Relaxed structures: SrTiP2O8

The amount of Cl in SrTiP2O8 was varied, by putting it in place of one O atom (site 4 of 4) in cells of 48 and 24 atoms. In each cell the atoms and the lattice relaxed.

SrTiP2O8 (C2/c), relaxed in r2SCAN+rVV10:
{"group": "C2/c", "cell": {"a": 16.328, "b": 5.183, "c": 8.079, "beta": 116.34}, "sites": [["O", "8f", 0.0475, 0.281, 0.1037], ["O", "8f", 0.1449, 0.0218, 0.8561], ["O", "8f", 0.1641, 0.4604, 0.4008], ["O", "8f", 0.218, 0.2306, 0.1962], ["P", "8f", 0.1418, 0.2377, 0.258], ["Sr", "4e", 0, 0.3133, 0.75], ["Ti", "4c", 0.25, 0.25, 0]]}

SrTiP2O8 (C2/c), relaxed in B3LYP:
{"group": "C2/c", "cell": {"a": 16.839, "b": 5.201, "c": 8.288, "beta": 117.23}, "sites": [["O", "8f", 0.049, 0.283, 0.1031], ["O", "8f", 0.1475, 0.0217, 0.8475], ["O", "8f", 0.1668, 0.4598, 0.3922], ["O", "8f", 0.2128, 0.2328, 0.1819], ["P", "8f", 0.1425, 0.2382, 0.2513], ["Sr", "4e", 0, 0.3181, 0.75], ["Ti", "4c", 0.25, 0.25, 0]]}

Cl substituting for O (site 4 of 4) in SrTiP2O8 (C2/c), 3.12% Cl, spin-polarized, relaxed in r2SCAN:
48
Lattice="-8.3042 -2.607 0.099 -4.5843 2.6357 -7.2734 3.738 -5.2429 -7.3633" pbc="T T T"
P -4.114 -3.866 -12.773
O -5.589 -3.833 -12.321
O -8.017 -5.165 -12.001
O -7.895 -2.404 -11.731
O -3.13 -4.018 -11.637
Ti -6.868 -3.917 -10.951
O -2.335 -1.191 -10.254
O -5.828 -5.377 -10.152
O -5.731 -2.675 -9.906
O -8.167 -3.994 -9.584
P -6.028 -1.353 -9.156
P -1.307 -1.375 -9.159
P -5.969 -6.548 -9.134
Sr -3.716 -4.063 -9.09
Sr -3.651 0.877 -9.113
O 0.889 -3.947 -8.728
O -7.474 -1.404 -8.669
O -1.57 -2.712 -8.422
O -10.158 -0.091 -8.171
O -5.008 -1.16 -8.057
O -4.947 -6.357 -8.04
O -1.775 -5.402 -7.985
O -9.766 -2.817 -8.048
Ti -0.421 -3.906 -7.312
Ti -8.725 -1.338 -7.203
O -4.169 -3.957 -6.522
O 0.722 -2.445 -6.541
O -4.146 1.087 -6.534
O -7.681 0.163 -6.36
O 0.742 -5.185 -6.271
O -7.449 -2.525 -6.192
O -1.683 -3.773 -5.883
O -9.981 -1.269 -5.773
Sr -5.482 -6.267 -5.451
P -7.69 -3.863 -5.475
P -3.143 -3.834 -5.425
Sr -5.509 -0.956 -5.437
P -3.14 1.338 -5.438
O -0.886 -1.213 -5.122
O -3.409 -2.494 -4.642
O -3.287 0.162 -4.4
O -6.764 -4.054 -4.31
Ti -2.114 -1.278 -3.834
O -1.262 -2.803 -2.898
O -6.099 -1.183 -2.85
O -1.112 -0.038 -2.633
Cl -3.372 -1.355 -1.769
P -5.4 -1.363 -1.548

Cl substituting for O (site 4 of 4) in SrTiP2O8 (C2/c), 3.12% Cl, spin-polarized, relaxed in PBEsol:
48
Lattice="-8.2817 -2.6111 0.139 -4.5352 2.6361 -7.2344 3.7599 -5.2402 -7.3617" pbc="T T T"
P -4.047 -3.864 -12.72
O -5.516 -3.823 -12.249
O -7.951 -5.14 -11.957
O -7.818 -2.395 -11.658
O -3.039 -4.045 -11.6
Ti -6.801 -3.916 -10.879
O -2.305 -1.169 -10.215
O -5.769 -5.393 -10.09
O -5.657 -2.697 -9.805
O -8.102 -4.005 -9.513
P -5.911 -6.564 -9.064
Sr -3.67 -4.129 -9.055
P -5.967 -1.355 -9.083
P -1.267 -1.377 -9.126
Sr -3.611 0.859 -9.072
O 0.91 -3.963 -8.694
O -7.43 -1.405 -8.597
O -1.539 -2.725 -8.389
O -10.067 -0.113 -8.122
O -4.896 -6.351 -7.956
O -9.694 -2.821 -7.954
O -4.961 -1.134 -7.966
O -1.697 -5.405 -7.946
Ti -0.385 -3.902 -7.286
Ti -8.668 -1.343 -7.14
O -4.128 -3.994 -6.525
O 0.74 -2.44 -6.55
O -4.111 1.096 -6.536
O 0.768 -5.172 -6.258
O -7.651 0.164 -6.336
O -7.395 -2.51 -6.14
O -1.641 -3.769 -5.87
O -9.918 -1.258 -5.727
Sr -5.426 -6.22 -5.41
P -7.651 -3.86 -5.424
P -3.115 -3.833 -5.41
Sr -5.455 -0.91 -5.403
P -3.113 1.353 -5.424
O -0.868 -1.2 -5.122
O -3.402 -2.481 -4.651
O -3.266 0.18 -4.383
O -6.708 -4.072 -4.266
Ti -2.096 -1.281 -3.818
O -1.244 -2.818 -2.881
O -6.072 -1.169 -2.824
O -1.084 -0.061 -2.59
Cl -3.327 -1.364 -1.756
P -5.346 -1.37 -1.53

Cl substituting for O (site 4 of 4) in SrTiP2O8 (C2/c), 3.12% Cl, spin-polarized, relaxed in r2SCAN+rVV10:
48
Lattice="-8.2171 -2.6095 0.0753 -4.5546 2.6321 -7.2382 3.675 -5.237 -7.3038" pbc="T T T"
P -4.094 -3.867 -12.71
O -5.579 -3.83 -12.29
O -7.996 -5.166 -11.914
O -7.875 -2.412 -11.657
O -3.123 -4.013 -11.563
Ti -6.828 -3.917 -10.896
O -2.345 -1.192 -10.192
O -5.764 -5.371 -10.12
O -5.676 -2.672 -9.883
O -8.094 -3.993 -9.502
P -5.915 -6.546 -9.108
P -5.981 -1.353 -9.131
P -1.332 -1.371 -9.083
Sr -3.643 0.897 -9.065
Sr -3.7 -4.049 -9.039
O 0.85 -3.941 -8.699
O -7.435 -1.406 -8.668
O -1.6 -2.707 -8.346
O -10.084 -0.091 -8.119
O -4.899 -6.366 -8.006
O -9.717 -2.814 -8.001
O -4.972 -1.164 -8.022
O -1.796 -5.393 -7.918
Ti -0.437 -3.906 -7.264
Ti -8.655 -1.339 -7.178
O -4.164 -3.948 -6.485
O 0.722 -2.45 -6.513
O -4.136 1.095 -6.498
O -7.591 0.149 -6.347
O 0.741 -5.186 -6.247
O -7.365 -2.532 -6.202
O -1.679 -3.774 -5.819
O -9.887 -1.268 -5.729
P -7.616 -3.865 -5.48
Sr -5.442 -6.283 -5.431
P -3.145 -3.835 -5.381
Sr -5.459 -0.984 -5.415
P -3.139 1.338 -5.393
O -0.907 -1.211 -5.135
O -3.416 -2.497 -4.594
O -3.294 0.157 -4.363
O -6.705 -4.047 -4.3
Ti -2.107 -1.278 -3.82
O -1.236 -2.798 -2.904
O -6.048 -1.189 -2.843
O -1.08 -0.038 -2.647
Cl -3.324 -1.351 -1.74
P -5.354 -1.362 -1.537

Cl substituting for O (site 4 of 4) in SrTiP2O8 (C2/c), 6.25% Cl, spin-polarized, relaxed in r2SCAN:
24
Lattice="-0.0133 5.2857 -0.0093 -3.8461 -0.0037 7.4375 8.4179 -2.664 -0.1735" pbc="T T T"
Ti 4.198 3.931 -0.076
O 0.433 3.838 0.705
O 5.366 0.133 0.756
O 5.478 2.683 0.94
O 2.929 4.044 1.367
P 5.24 1.356 1.68
Sr -0.919 1.625 1.803
P 1.46 4.008 1.797
O 3.729 1.397 2.11
O 1.18 0.07 2.554
O 1.293 2.791 2.773
O 6.154 1.199 2.864
Ti 2.464 1.324 3.367
O 3.296 -0.185 4.368
O -1.637 1.418 4.426
O 3.413 2.586 4.603
P 3.124 -1.371 5.379
Sr 5.398 1.011 5.42
Cl 1.12 1.25 5.414
P -0.892 1.236 5.705
O 1.686 -1.398 5.912
O -1.052 -0.131 6.354
O 4.157 -1.183 6.47
O -0.999 2.429 6.643

Cl substituting for O (site 4 of 4) in SrTiP2O8 (C2/c), 6.25% Cl, spin-polarized, relaxed in PBEsol:
24
Lattice="-0.0116 5.2878 -0.0099 -3.8624 -0.0059 7.4498 8.3622 -2.6626 -0.2202" pbc="T T T"
Ti 4.172 3.935 -0.089
O 5.305 0.127 0.698
O 0.428 3.824 0.657
O 5.427 2.691 0.889
O 2.921 4.049 1.347
P 5.174 1.355 1.642
Sr -0.91 1.664 1.8
P 1.436 4.016 1.773
O 3.67 1.405 2.064
O 1.138 0.085 2.514
O 6.117 1.181 2.81
O 1.259 2.809 2.764
Ti 2.418 1.325 3.361
O 3.251 -0.197 4.358
O -1.669 1.424 4.434
O 3.381 2.571 4.617
P 3.069 -1.379 5.379
Sr 5.333 0.984 5.376
Cl 1.11 1.239 5.4
P -0.893 1.237 5.703
O 1.612 -1.409 5.905
O -1.06 -0.135 6.367
O 4.085 -1.169 6.492
O -0.991 2.447 6.645

Cl substituting for O (site 4 of 4) in SrTiP2O8 (C2/c), 6.25% Cl, spin-polarized, relaxed in r2SCAN+rVV10:
24
Lattice="-0.009 5.2858 -0.0104 -3.7789 -0.0083 7.3651 8.3243 -2.6574 -0.1425" pbc="T T T"
Ti 4.155 3.933 -0.06
O 0.403 3.851 0.711
O 5.337 0.118 0.768
O 5.444 2.674 0.921
O 2.899 4.045 1.393
P 5.194 1.355 1.673
Sr -0.899 1.587 1.789
P 1.426 4.007 1.809
O 3.671 1.399 2.055
O 1.142 0.064 2.576
O 1.254 2.784 2.775
O 6.085 1.218 2.876
Ti 2.441 1.324 3.346
O 3.308 -0.178 4.321
O -1.584 1.414 4.375
O 3.42 2.593 4.542
P 3.129 -1.368 5.325
Sr 5.358 1.036 5.396
Cl 1.159 1.257 5.419
P -0.86 1.241 5.667
O 1.686 -1.391 5.842
O -1.027 -0.122 6.322
O 4.158 -1.193 6.422
O -0.982 2.439 6.597

Cl substituting for O (site 4 of 4) in SrTiP2O8 (C2/c), 6.25% Cl, spin-polarized, relaxed in HSE06:
24
Lattice="-0.0264 5.2624 -0.0065 -3.9129 0.0097 7.4707 8.544 -2.6729 -0.1894" pbc="T T T"
Ti 4.241 3.905 -0.097
O 0.433 3.81 0.744
O 5.418 0.146 0.779
O 5.523 2.683 0.998
O 2.937 4.016 1.331
Sr 7.565 -1.021 1.622
P 5.292 1.349 1.712
P 1.494 3.98 1.799
O 3.774 1.381 2.162
O 1.248 0.06 2.57
O 1.35 2.759 2.778
O 6.185 1.176 2.905
Ti 2.502 1.313 3.377
O 3.309 -0.173 4.39
O -1.612 1.409 4.387
O 3.415 2.571 4.615
P 3.149 -1.366 5.4
Cl 1.113 1.243 5.418
Sr 5.471 0.983 5.453
P -0.897 1.225 5.678
O 1.732 -1.393 5.952
O -1.072 -0.139 6.317
O 4.205 -1.181 6.464
O -1.029 2.408 6.616

Cl substituting for O (site 4 of 4) in SrTiP2O8 (C2/c), 6.25% Cl, spin-polarized, relaxed in B3LYP:
24
Lattice="-0.0319 5.2998 -0.0039 -3.9796 0.0173 7.5284 8.6585 -2.7004 -0.2097" pbc="T T T"
Ti 4.292 3.933 -0.109
O 5.471 0.144 0.798
O 0.443 3.839 0.751
O 5.562 2.689 1.011
O 2.957 4.028 1.3
Sr 7.651 -1.041 1.621
P 5.345 1.353 1.731
P 1.519 3.999 1.796
O 3.825 1.378 2.2
O 1.295 0.044 2.575
O 1.383 2.769 2.772
O 6.243 1.187 2.924
Ti 2.532 1.319 3.402
O 3.337 -0.171 4.443
O -1.613 1.406 4.378
O 3.434 2.601 4.658
P 3.175 -1.373 5.449
Cl 1.11 1.254 5.441
Sr 5.523 1.008 5.493
P -0.921 1.242 5.686
O 1.757 -1.4 6.013
O -1.098 -0.115 6.345
O 4.234 -1.193 6.516
O -1.06 2.442 6.607
